Relaxed structures: MgF2

The crystal structure of MgF2 was changed from Pa-3 to C2/m, rutile, fluorite or Imma. The composition was held, and the atoms and the lattice relaxed within each structure's symmetry.

MgF2 (Pa-3), relaxed in PBE (VASP):
{"group": "Pa-3", "cell": {"a": 5.001}, "sites": [["F", "8c", 0.16, 0.66, 0.84], ["Mg", "4a", 0, 0, 0]]}

MgF2 (Imma), started as C2/m, relaxed in PBE (VASP):
{"group": "Imma", "cell": {"a": 3.905, "b": 6.388, "c": 8.958}, "sites": [["F", "4a", 0, 0, 0], ["F", "4e", 0, 0.25, 0.6627], ["Mg", "4e", 0, 0.25, 0.8889]]}
